Relaxed structures: Sr4Ag

Films of Sr4Ag with (010) faces were cut to different thicknesses. Each has the bulk's composition, and bare surfaces. The in-plane lattice was held at the bulk's, and all atoms relaxed.

Sr4Ag (Fdd2), relaxed in PBEsol (VASP):
{"group": "Fdd2", "cell": {"a": 14.363, "b": 15.039, "c": 8.634}, "sites": [["Ag", "8a", 0, 0, 0.5041], ["Sr", "16b", 0.1212, 0.1652, 0.9991], ["Sr", "16b", 0.1245, 0.1683, 0.4967]]}

The (010) surface of Sr4Ag (Fdd2), 3.8 Å film, relaxed in PBEsol (VASP):
5
Lattice="8.3789 0 0 -3.931 7.3996 0 0 0 15.551" pbc="T T F"
Sr -0.405 2.805 6.714
Sr 1.736 6.452 6.772
Ag 4.443 7.391 7.775
Sr 2.667 0.958 8.837
Sr 4.884 4.56 8.779

The (010) surface of Sr4Ag (Fdd2), 7.5 Å film, relaxed in PBEsol (VASP):
10
Lattice="8.3789 0 0 -3.931 7.3996 0 0 0 19.3106" pbc="T T F"
Sr -1.293 2.577 6.324
Sr 1.845 5.797 7.146
Ag -3.799 7.388 7.372
Sr 2.85 1.47 8.219
Sr 5.343 4.933 9.311
Sr 7.309 1.233 9.999
Sr 0.884 5.17 11.092
Ag -1.833 3.688 11.939
Sr 3.81 2.098 12.165
Sr -3.259 6.277 12.986

The (010) surface of Sr4Ag (Fdd2), 11.3 Å film, relaxed in PBEsol (VASP):
15
Lattice="8.3789 0 0 -3.931 7.3996 0 0 0 23.0702" pbc="T T F"
Sr 0.737 1.383 6.816
Sr 5.21 0.02 6.944
Sr 5.777 4.265 8.192
Ag 3.856 6.623 8.678
Sr 1.509 4.441 9.552
Sr 2.642 0.161 10.01
Sr 7.123 1.478 10.645
Ag -1.368 4.694 11.535
Sr 4.119 3.284 12.425
Sr 1.127 6.108 13.061
Sr -2.941 7.116 13.518
Ag 1.816 2.813 14.392
Sr -1.168 3.403 14.879
Sr 3.728 0.91 16.126
Sr 3.099 4.999 16.254
